Relaxed structures: InSbS

Sheets with different numbers of (001) layers were taken from layered InSbS, stacked as in the bulk. Indices refer to the conventional cell of the ordered crystal (Cm). Each sheet stands free in vacuum, and its atoms and in-plane lattice relaxed.

InSbS (Cm), relaxed in rev-vdW-DF2 (VASP):
{"group": "Cm", "cell": {"a": 12.856, "b": 4.05, "c": 7.208, "beta": 117.0}, "sites": [["In", "2a", 0.2287, 0, 0.6388], ["In", "2a", 0.4986, 0.5, 0.0002], ["S", "2a", 0.1404, 0.5, 0.4182], ["S", "2a", 0.446, 0, 0.7438], ["Sb", "2a", 0.2315, 0, 0.0356], ["Sb", "2a", 0.3925, 0.5, 0.2758]]}

InSbS (Cm), relaxed in r2SCAN+D3(BJ) (VASP):
{"group": "Cm", "cell": {"a": 12.807, "b": 4.023, "c": 7.253, "beta": 116.91}, "sites": [["In", "2a", 0.0002, 0, 0.0008], ["In", "2a", 0.2284, 0, 0.6395], ["S", "2a", 0.1431, 0.5, 0.4248], ["S", "2a", 0.4455, 0, 0.7515], ["Sb", "2a", 0.2307, 0, 0.0307], ["Sb", "2a", 0.3899, 0.5, 0.2652]]}

InSbS (Cm), relaxed in LDA (GPAW):
{"group": "Cm", "cell": {"a": 12.572, "b": 3.979, "c": 7.019, "beta": 117.42}, "sites": [["In", "2a", 0.0005, 0, 0.0006], ["In", "2a", 0.227, 0, 0.6378], ["S", "2a", 0.1359, 0.5, 0.4141], ["S", "2a", 0.4451, 0, 0.7418], ["Sb", "2a", 0.2332, 0, 0.0386], ["Sb", "2a", 0.396, 0.5, 0.2795]]}

A sheet of InSbS (Cm), 1 layer, relaxed in HSE06+D3 (VASP):
6
Lattice="3.9852 0 0 -1.9926 6.2818 0 0 0 18.5084" pbc="T T F"
Sb 1.993 4.041 6.483
Sb 0 2.874 8.075
In 0 0.018 8.232
S 1.993 0.125 9.788
In 0 4.078 10.782
S 1.993 3.484 11.969

A sheet of InSbS (Cm), 1 layer, relaxed in rev-vdW-DF2 (VASP):
6
Lattice="3.9977 0 0 -1.9988 6.3304 0 0 0 18.5084" pbc="T T F"
Sb 1.999 4.057 6.443
Sb 0 2.897 8.093
In 0 0.013 8.198
S 1.999 0.158 9.809
In 0 4.143 10.8
S 1.999 3.465 11.986

A sheet of InSbS (Cm), 1 layer, relaxed in r2SCAN+D3(BJ) (VASP):
6
Lattice="3.9867 0 0 -1.9933 6.2977 0 0 0 18.5084" pbc="T T F"
Sb 1.993 4.058 6.474
Sb 0 2.879 8.076
In 0 0.02 8.235
S 1.993 0.132 9.804
In 0 4.083 10.773
S 1.993 3.486 11.967

A sheet of InSbS (Cm), 1 layer, relaxed in LDA (GPAW):
6
Lattice="3.9197 0 0 -1.9598 6.1913 0 0 0 18.5084" pbc="T T F"
Sb 1.96 3.992 6.511
Sb 0 2.833 8.107
In 0 0.02 8.241
S 1.96 0.163 9.811
In 0 4.029 10.741
S 1.96 3.372 11.918
